Relaxed structures: NaAgSe

In NaAgSe, every Ag atom was replaced by Li or Au. Each began in the structure of NaAgSe, and the atoms and the lattice relaxed within its symmetry.

NaAgSe (F-43m), relaxed in rSCAN (GPAW):
{"group": "F-43m", "cell": {"a": 6.511}, "sites": [["Ag", "4b", 0, 0, 0.5], ["Na", "4a", 0, 0, 0], ["Se", "4c", 0.25, 0.25, 0.25]]}

NaAgSe (F-43m), relaxed in B3PW91 (VASP):
{"group": "F-43m", "cell": {"a": 6.561}, "sites": [["Ag", "4b", 0, 0, 0.5], ["Na", "4a", 0, 0, 0], ["Se", "4c", 0.25, 0.25, 0.25]]}

NaLiSe (F-43m), relaxed in r2SCAN (VASP):
{"group": "F-43m", "cell": {"a": 6.438}, "sites": [["Li", "4b", 0, 0, 0.5], ["Na", "4a", 0, 0, 0], ["Se", "4c", 0.25, 0.25, 0.25]]}

NaLiSe (F-43m), relaxed in PBEsol (Quantum ESPRESSO):
{"group": "F-43m", "cell": {"a": 6.412}, "sites": [["Li", "4b", 0, 0, 0.5], ["Na", "4a", 0, 0, 0], ["Se", "4c", 0.25, 0.25, 0.25]]}

NaLiSe (F-43m), relaxed in rSCAN (GPAW):
{"group": "F-43m", "cell": {"a": 6.46}, "sites": [["Li", "4b", 0, 0, 0.5], ["Na", "4a", 0, 0, 0], ["Se", "4c", 0.25, 0.25, 0.25]]}

NaLiSe (F-43m), relaxed in B3PW91 (VASP):
{"group": "F-43m", "cell": {"a": 6.485}, "sites": [["Li", "4b", 0, 0, 0.5], ["Na", "4a", 0, 0, 0], ["Se", "4c", 0.25, 0.25, 0.25]]}

NaAuSe (F-43m), unstable to distortion according to a learned potential, relaxed in PBEsol (Quantum ESPRESSO):
{"group": "F-43m", "cell": {"a": 6.377}, "sites": [["Au", "4b", 0, 0, 0.5], ["Na", "4a", 0, 0, 0], ["Se", "4c", 0.25, 0.25, 0.25]]}

NaAuSe (F-43m), unstable to distortion according to a learned potential, relaxed in rSCAN (GPAW):
{"group": "F-43m", "cell": {"a": 6.456}, "sites": [["Au", "4b", 0, 0, 0.5], ["Na", "4a", 0, 0, 0], ["Se", "4c", 0.25, 0.25, 0.25]]}

NaAuSe (F-43m), unstable to distortion according to a learned potential, relaxed in HSE06 (VASP):
{"group": "F-43m", "cell": {"a": 6.457}, "sites": [["Au", "4b", 0, 0, 0.5], ["Na", "4a", 0, 0, 0], ["Se", "4c", 0.25, 0.25, 0.25]]}

NaAuSe (F-43m), held on the lattice of NaAgSe, relaxed in r2SCAN (VASP):
{"group": "F-43m", "cell": {"a": 6.498}, "sites": [["Au", "4b", 0, 0, 0.5], ["Na", "4a", 0, 0, 0], ["Se", "4c", 0.25, 0.25, 0.25]]}

NaAuSe (F-43m), held on the lattice of NaAgSe, relaxed in PBEsol (Quantum ESPRESSO):
{"group": "F-43m", "cell": {"a": 6.422}, "sites": [["Au", "4b", 0, 0, 0.5], ["Na", "4a", 0, 0, 0], ["Se", "4c", 0.25, 0.25, 0.25]]}

NaAuSe (F-43m), held on the lattice of NaAgSe, relaxed in rSCAN (GPAW):
{"group": "F-43m", "cell": {"a": 6.511}, "sites": [["Au", "4b", 0, 0, 0.5], ["Na", "4a", 0, 0, 0], ["Se", "4c", 0.25, 0.25, 0.25]]}
